ZnCrAlO4 (Imma)

The starting structure is that of ZnFeGaO4 (Imma), with Fe replaced by Cr, and Ga replaced by Al.

VASP relaxed the atoms and the lattice in PBE+U, with PBE PAW potentials (O, Al, Cr_pv, Zn), a 520 eV cutoff, Gaussian smearing of 0.05 eV, U = 3.7 eV on Cr d and 5×5×5 k-points along the computed cell's own vectors. r2SCAN was run once at that geometry, with no U, from the same starting spins. Its potential for Cr has the 3p shell in the core. The spins are collinear and spin–orbit coupling is left out, so no moment has an orbital part. An atom's moment is the part within a sphere round it, so the atoms' moments needn't add up to the cell's. In a test, such moments on V to Ni lay typically 0.2 to 0.4 μB from measured ordered moments. In a test, a search of spin orders like the one below ended with antiparallel spins for three in four known antiferromagnets, and with parallel ones for seven in eight ferromagnets.

Computing times, on virtual CPUs of a shared Intel Xeon server
Method | k-points | Work | Runs | Total CPU time
PBE+U (VASP) | 5×5×5 | 1 cell of 14 atoms, relaxed | 7 | 2.7 h
r2SCAN (VASP) | 5×5×5 | 1 cell of 14 atoms, fixed geometry | 1 | 20 min
A total includes any relaxation, mostly from another method's geometry, and further runs for band edges, spin states, other properties or references, whose cells and meshes can differ.

The PBE+U formation energy is against the pure elements, each relaxed by the same method but with no U on Cr. It includes the fitted corrections of Wang et al. (2021) that the Materials Project uses: −0.687 eV for each O and −1.999 eV for each Cr. In a test on known compounds, such values lay typically 0.05 eV per atom from measured enthalpies, and over 0.18 in one case of ten. It doesn't show whether the crystal is stable against other compounds.

The crystal is orthorhombic (Imma). Its 14-atom cell in POSCAR format:
ZnCrAlO4
1.0
-2.9202 2.9584 4.1774
2.9202 -2.9584 4.1774
2.9202 2.9584 -4.1774
O Al Cr Zn
8 2 2 2
Direct
0.2704 0.7527 0.9823
0.2704 0.2882 0.5177
0.7296 0.2473 0.0177
0.7296 0.7118 0.4823
0.2736 0.7416 0.532
0.7096 0.7416 0.968
0.7264 0.2584 0.468
0.2904 0.2584 0.032
0.5 0.5 0.5
0.5 0 0
0.5 0.5 0
0 0.5 0.5
0.1237 0.8737 0.25
0.8763 0.1263 0.75

Spin moments in μB, in the same order of atoms:
PBE+U: 0.00 0.00 0.00 0.00 0.02 −0.02 0.02 −0.02 0.00 0.00 2.94 −2.94 0.00 0.00
r2SCAN: 0.00 0.00 0.00 0.00 0.01 −0.01 0.01 −0.01 0.00 0.00 2.87 −2.87 0.00 0.00

Property | Method and value
Net spin moment of the 14-atom cell | PBE+U gives 0.00 μB, r2SCAN gives 0.00 μB
Formation energy | PBE+U gives −2.643 eV/atom
Volume | PBE+U gives 10.31 Å³ per atom

In PBE+U the state given has antiparallel spins that cancel, and a gap at the computed k-points. Its spins started with sizes of 4 μB on Cr. The crystal was first relaxed from a start with parallel spins, and two other patterns of signs were then tried at that geometry. The lower lay 5 meV per atom of Cr below the first state, so it was relaxed in its turn and is the one given. The first had parallel spins, with a net moment of 6.00 μB for this cell. So small a difference leaves the true order open. The relaxation kept the symmetry of the atoms and their starting spins. Any distortions of under 0.02 Å were then averaged out.